Relaxed structures: Ni3CuAl4

In Ni3CuAl4, one Ni atom in 12 (site 2 of 3) was replaced by Li, Pd or Pt. All runs used one cell of 32 atoms, in which the atoms and the lattice relaxed.

Ni3CuAl4 (P4/mmm), relaxed in PBEsol (VASP):
{"group": "P4/mmm", "cell": {"a": 4.071, "c": 5.787}, "sites": [["Al", "4i", 0, 0.5, 0.2554], ["Cu", "1a", 0, 0, 0], ["Ni", "1b", 0, 0, 0.5], ["Ni", "1c", 0.5, 0.5, 0], ["Ni", "1d", 0.5, 0.5, 0.5]]}

Ni3CuAl4 (P4/mmm), relaxed in r2SCAN (VASP):
{"group": "P4/mmm", "cell": {"a": 4.07, "c": 5.783}, "sites": [["Al", "4i", 0, 0.5, 0.2554], ["Cu", "1a", 0, 0, 0], ["Ni", "1b", 0, 0, 0.5], ["Ni", "1c", 0.5, 0.5, 0], ["Ni", "1d", 0.5, 0.5, 0.5]]}

Li substituting for Ni (site 2 of 3) in Ni3CuAl4 (P4/mmm), 1 in 12, relaxed in PBEsol (VASP):
{"group": "I4/mmm", "cell": {"a": 8.164, "c": 11.618}, "sites": [["Al", "16n", 0, 0.2485, 0.1269], ["Al", "16n", 0, 0.2551, 0.3696], ["Cu", "8h", 0.2474, 0.2474, 0.5], ["Li", "2b", 0, 0, 0.5], ["Ni", "2a", 0, 0, 0], ["Ni", "4c", 0, 0.5, 0], ["Ni", "4d", 0, 0.5, 0.25], ["Ni", "4e", 0, 0, 0.253], ["Ni", "8f", 0.25, 0.25, 0.25]]}

Pd substituting for Ni (site 2 of 3) in Ni3CuAl4 (P4/mmm), 1 in 12, relaxed in PBEsol (VASP):
{"group": "I4/mmm", "cell": {"a": 8.17, "c": 11.649}, "sites": [["Al", "16n", 0, 0.2493, 0.1274], ["Al", "16n", 0, 0.2552, 0.3695], ["Cu", "8h", 0.2495, 0.2495, 0], ["Ni", "2a", 0, 0, 0], ["Ni", "4c", 0, 0.5, 0], ["Ni", "4d", 0, 0.5, 0.25], ["Ni", "4e", 0, 0, 0.2495], ["Ni", "8f", 0.25, 0.25, 0.25], ["Pd", "2b", 0, 0, 0.5]]}

Pt substituting for Ni (site 2 of 3) in Ni3CuAl4 (P4/mmm), 1 in 12, relaxed in PBEsol (VASP):
{"group": "I4/mmm", "cell": {"a": 8.178, "c": 11.645}, "sites": [["Al", "16n", 0, 0.2492, 0.1275], ["Al", "16n", 0, 0.2557, 0.3695], ["Cu", "8h", 0.2487, 0.2487, 0], ["Ni", "2a", 0, 0, 0], ["Ni", "4c", 0, 0.5, 0], ["Ni", "4d", 0, 0.5, 0.25], ["Ni", "4e", 0, 0, 0.2496], ["Ni", "8f", 0.25, 0.25, 0.25], ["Pt", "2b", 0, 0, 0.5]]}

Pt substituting for Ni (site 2 of 3) in Ni3CuAl4 (P4/mmm), 1 in 12, relaxed in r2SCAN (VASP):
{"group": "I4/mmm", "cell": {"a": 8.179, "c": 11.637}, "sites": [["Al", "16n", 0, 0.2493, 0.3724], ["Al", "16n", 0, 0.2557, 0.1305], ["Cu", "8h", 0.2484, 0.2484, 0.5], ["Ni", "2b", 0, 0, 0.5], ["Ni", "4c", 0, 0.5, 0], ["Ni", "4d", 0, 0.5, 0.25], ["Ni", "4e", 0, 0, 0.2507], ["Ni", "8f", 0.25, 0.25, 0.25], ["Pt", "2a", 0, 0, 0]]}
